Ni5Ge2Si3 (C2/m)

This crystal was modelled from Co5Ge2Si3 (C2/m; itself made from CoSi by substitution) by replacing Co by Ni.

How was it computed?
The DFT code relaxed the cell in PBEsol, with the DFT code's soft PAW datasets, plane waves to 420 eV, Gaussian smearing of 0.1 eV. A copy was also relaxed with the machine-learned potential MACE-MPA-0 and r2SCAN.

Computing times, on virtual CPUs of a shared Intel Xeon (Granite Rapids) server
Method | k-points | One run
PBEsol | 8×8×7 | 3.1 min on 1 CPU
r2SCAN | 8×8×7 | 4.9 min on 1 CPU
MACE-MPA-0 | n/a | under 1 s on 1 CPU
One run is the wall time to compute the 10-atom cell from scratch, at fixed geometry with those k-points, plus any analysis of its bands, orbitals and charges, which differs between methods.

The cell's proportions changed by 34% as it relaxed. The density of states is a broadened average over interpolated bands, and can be 20% or more from the value at the Fermi level itself. The properties listed below are for a state with no moment on Ni.

Where are the atoms?
The crystal is monoclinic, C2/m (No. 12), with a = 14.423 Å, b = 3.733 Å, c = 4.657 Å, β = 96.8°. Its sites are Si 4i (0.0870, 0, 0.869), 2d (0, 1/2, 1/2); Ni 4i (0.3440, 0, 0.300), 4i (0.0785, 0, 0.358), 2b (0, 1/2, 0); Ge 4i (0.7185, 0, 0.231).

What does the calculation predict?
Property | Method and value
Formation energy (eV/atom) | PBEsol gives −0.322, MACE-MPA-0 gives −0.283, r2SCAN gives −0.185
Volume per atom (Å³) | PBEsol gives 12.45, MACE-MPA-0 gives 12.97, r2SCAN gives 12.67
Bulk modulus (GPa) | MACE-MPA-0 gives 134
Density of states at E_F (states/eV per atom) | PBEsol gives 0.48, r2SCAN gives 0.47
Highest phonon at Γ (cm⁻¹) | PBEsol gives 385, MACE-MPA-0 gives 378

It has no band gap in PBEsol.

What is known of its stability?
At 0 K, PBEsol finds no imaginary vibration at the zone centre.